Relaxed structures: Mg8MnNi15

A second Mn atom was put on Ni sites at different distances from the first, in Mn-doped MgNi2. All runs used one cell of 24 atoms, in which the atoms and the lattice relaxed.

Mg8MnNi15 (R-3m), spin-polarized, relaxed in r2SCAN:
{"group": "R-3m", "cell": {"a": 9.613, "c": 11.678}, "sites": [["Mg", "6c", 0, 0, 0.3759], ["Mg", "18h", 0.0059, 0.5029, 0.3752], ["Mn", "3a", 0, 0, 0], ["Ni", "9e", 0, 0.5, 0], ["Ni", "18g", 0, 0.25, 0.5], ["Ni", "18h", 0.0846, 0.1691, 0.1661]]}

Mg8MnNi15 (R-3m), spin-polarized, relaxed in PBEsol:
{"group": "R-3m", "cell": {"a": 9.58, "c": 11.605}, "sites": [["Mg", "6c", 0, 0, 0.3749], ["Mg", "18h", 0.0051, 0.5026, 0.3753], ["Mn", "3a", 0, 0, 0], ["Ni", "9e", 0, 0.5, 0], ["Ni", "18g", 0, 0.2497, 0.5], ["Ni", "18h", 0.0845, 0.1689, 0.1635]]}

Mg4MnNi7 (Cmm2), close pair, spin-polarized, relaxed in r2SCAN:
{"group": "Cmm2", "cell": {"a": 9.627, "b": 9.707, "c": 6.792}, "sites": [["Mg", "2a", 0, 0, 0.2505], ["Mg", "2b", 0, 0.5, 0.2613], ["Mg", "4c", 0.25, 0.25, 0.7435], ["Mg", "4d", 0.2453, 0, 0.4918], ["Mg", "4e", 0, 0.2439, 0.0046], ["Mn", "4d", 0.1326, 0.5, 0.8735], ["Ni", "4d", 0.123, 0, 0.8719], ["Ni", "4e", 0, 0.1254, 0.6243], ["Ni", "4e", 0, 0.3716, 0.6292], ["Ni", "8f", 0.1246, 0.2515, 0.3757], ["Ni", "8f", 0.2492, 0.1268, 0.1269]]}

Mg4MnNi7 (Cmm2), close pair, spin-polarized, relaxed in PBEsol:
{"group": "Cmm2", "cell": {"a": 9.529, "b": 9.636, "c": 6.75}, "sites": [["Mg", "2a", 0, 0, 0.2487], ["Mg", "2b", 0, 0.5, 0.258], ["Mg", "4c", 0.25, 0.25, 0.7453], ["Mg", "4d", 0.247, 0, 0.4939], ["Mg", "4e", 0, 0.2447, 0.0036], ["Mn", "4d", 0.1281, 0.5, 0.8771], ["Ni", "4d", 0.1267, 0, 0.8697], ["Ni", "4e", 0, 0.125, 0.6238], ["Ni", "4e", 0, 0.3726, 0.6329], ["Ni", "8f", 0.1249, 0.2509, 0.3759], ["Ni", "8f", 0.248, 0.3735, 0.1243]]}

Mg4MnNi7 (C2221), middle pair, spin-polarized, relaxed in r2SCAN:
{"group": "C222_1", "cell": {"a": 9.599, "b": 9.7, "c": 6.81}, "sites": [["Mg", "8c", 0.1254, 0.3793, 0.1231], ["Mg", "8c", 0.1296, 0.1293, 0.8707], ["Mn", "4b", 0, 0.1243, 0.25], ["Ni", "4a", 0.1248, 0.5, 0.5], ["Ni", "4a", 0.1253, 0, 0.5], ["Ni", "4b", 0, 0.3745, 0.75], ["Ni", "8c", 0.1234, 0.2514, 0.4999], ["Ni", "8c", 0.2488, 0.3743, 0.7465]]}

Mg4MnNi7 (C2221), middle pair, spin-polarized, relaxed in PBEsol:
{"group": "C222_1", "cell": {"a": 9.491, "b": 9.652, "c": 6.777}, "sites": [["Mg", "8c", 0.1265, 0.1213, 0.8776], ["Mg", "8c", 0.1286, 0.3711, 0.1286], ["Mn", "4b", 0, 0.3751, 0.75], ["Ni", "4a", 0.1192, 0.5, 0.5], ["Ni", "4a", 0.1248, 0, 0.5], ["Ni", "4b", 0, 0.1246, 0.25], ["Ni", "8c", 0.1208, 0.2484, 0.5027], ["Ni", "8c", 0.2479, 0.3744, 0.7561]]}

Mg4MnNi7 (P2/m), far pair, spin-polarized, relaxed in r2SCAN:
{"group": "P2/m", "cell": {"a": 4.793, "b": 4.848, "c": 6.819, "beta": 90.94}, "sites": [["Mg", "2m", 0.2468, 0, 0.8817], ["Mg", "2n", 0.2427, 0.5, 0.6314], ["Mn", "1g", 0.5, 0, 0.5], ["Ni", "1b", 0, 0.5, 0], ["Ni", "1c", 0, 0, 0.5], ["Ni", "1e", 0.5, 0.5, 0], ["Ni", "4o", 0.2504, 0.254, 0.2496]]}

Mg4MnNi7 (P2/m), far pair, spin-polarized, relaxed in PBEsol:
{"group": "P2/m", "cell": {"a": 4.757, "b": 4.824, "c": 6.77, "beta": 91.17}, "sites": [["Mg", "2m", 0.2457, 0, 0.88], ["Mg", "2n", 0.2429, 0.5, 0.6303], ["Mn", "1g", 0.5, 0, 0.5], ["Ni", "1b", 0, 0.5, 0], ["Ni", "1c", 0, 0, 0.5], ["Ni", "1e", 0.5, 0.5, 0], ["Ni", "4o", 0.2565, 0.2531, 0.2515]]}
